Relaxed structures: NbWC

A uniaxial stress strained NbWC along [11-20]. Positive strain is tensile. The atoms and the rest of the lattice relaxed, so that the only stress is the imposed one.

NbWC (P3m1), -1% uniaxial strain along [11-20], relaxed in PBEsol (VASP):
{"group": "Cm", "cell": {"a": 5.342, "b": 3.048, "c": 4.769, "beta": 90.16}, "sites": [["C", "2a", 0, 0, 0.0064], ["Nb", "2a", 0.1666, 0.5, 0.7452], ["W", "2a", 0.3334, 0, 0.2484]]}

NbWC (P3m1), -0.5% uniaxial strain along [11-20], relaxed in PBEsol (VASP):
{"group": "Cm", "cell": {"a": 5.337, "b": 3.063, "c": 4.762, "beta": 90.07}, "sites": [["C", "2a", 0, 0, 0.0064], ["Nb", "2a", 0.1667, 0.5, 0.7454], ["W", "2a", 0.3333, 0, 0.2481]]}

NbWC (P3m1), +0.5% uniaxial strain along [11-20], relaxed in PBEsol (VASP):
{"group": "Cm", "cell": {"a": 5.327, "b": 3.094, "c": 4.748, "beta": 90.09}, "sites": [["C", "2a", 0, 0, 0.0065], ["Nb", "2a", 0.3332, 0, 0.7458], ["W", "2a", 0.1668, 0.5, 0.2477]]}

NbWC (P3m1), +1% uniaxial strain along [11-20], relaxed in PBEsol (VASP):
{"group": "Cm", "cell": {"a": 5.322, "b": 3.109, "c": 4.741, "beta": 90.16}, "sites": [["C", "2a", 0, 0, 0.0065], ["Nb", "2a", 0.3332, 0, 0.7461], ["W", "2a", 0.1668, 0.5, 0.2474]]}

NbWC (P3m1), +1% uniaxial strain along [11-20], other dimensions held, relaxed in PBEsol (VASP):
{"group": "Cm", "cell": {"a": 5.332, "b": 3.109, "c": 4.754, "beta": 90.0}, "sites": [["C", "2a", 0, 0, 0.9934], ["Nb", "2a", 0.3336, 0, 0.2536], ["W", "2a", 0.1664, 0.5, 0.753]]}
